Relaxed structures: Li9Sn4

Biaxial strain was applied to Li9Sn4 in the (0001) plane. Positive strain is tensile. The atoms and the rest of the lattice relaxed, so that the only stress is the imposed one.

Li9Sn4 (P63/mmc), -0.8% biaxial strain in the (0001) plane, relaxed in PBE (GPAW):
{"group": "P6_3/mmc", "cell": {"a": 4.707, "c": 25.64}, "sites": [["Li", "2d", "1/3", "2/3", 0.75], ["Li", "4e", 0, 0, 0.1735], ["Li", "4f", "1/3", "2/3", 0.0912], ["Li", "4f", "1/3", "2/3", 0.517], ["Li", "4f", "1/3", "2/3", 0.6313], ["Sn", "4e", 0, 0, 0.0574], ["Sn", "4f", "1/3", "2/3", 0.1961]]}

Li9Sn4 (P63/mmc), +0.8% biaxial strain in the (0001) plane, relaxed in PBE (GPAW):
{"group": "P6_3/mmc", "cell": {"a": 4.783, "c": 25.619}, "sites": [["Li", "2d", "1/3", "2/3", 0.75], ["Li", "4e", 0, 0, 0.1746], ["Li", "4f", "1/3", "2/3", 0.0909], ["Li", "4f", "1/3", "2/3", 0.5177], ["Li", "4f", "1/3", "2/3", 0.6317], ["Sn", "4e", 0, 0, 0.0576], ["Sn", "4f", "1/3", "2/3", 0.1959]]}

Li9Sn4 (P63/mmc), +1.6% biaxial strain in the (0001) plane, relaxed in PBE (GPAW):
{"group": "P6_3/mmc", "cell": {"a": 4.821, "c": 25.622}, "sites": [["Li", "2d", "1/3", "2/3", 0.75], ["Li", "4e", 0, 0, 0.1749], ["Li", "4f", "1/3", "2/3", 0.0908], ["Li", "4f", "1/3", "2/3", 0.518], ["Li", "4f", "1/3", "2/3", 0.6318], ["Sn", "4e", 0, 0, 0.0576], ["Sn", "4f", "1/3", "2/3", 0.1959]]}

Li9Sn4 (P63/mmc), +1.6% biaxial strain in the (0001) plane, other dimensions held, relaxed in PBE (GPAW):
{"group": "P6_3/mmc", "cell": {"a": 4.821, "c": 25.626}, "sites": [["Li", "2d", "1/3", "2/3", 0.75], ["Li", "4e", 0, 0, 0.1749], ["Li", "4f", "1/3", "2/3", 0.0908], ["Li", "4f", "1/3", "2/3", 0.518], ["Li", "4f", "1/3", "2/3", 0.6318], ["Sn", "4e", 0, 0, 0.0576], ["Sn", "4f", "1/3", "2/3", 0.1959]]}
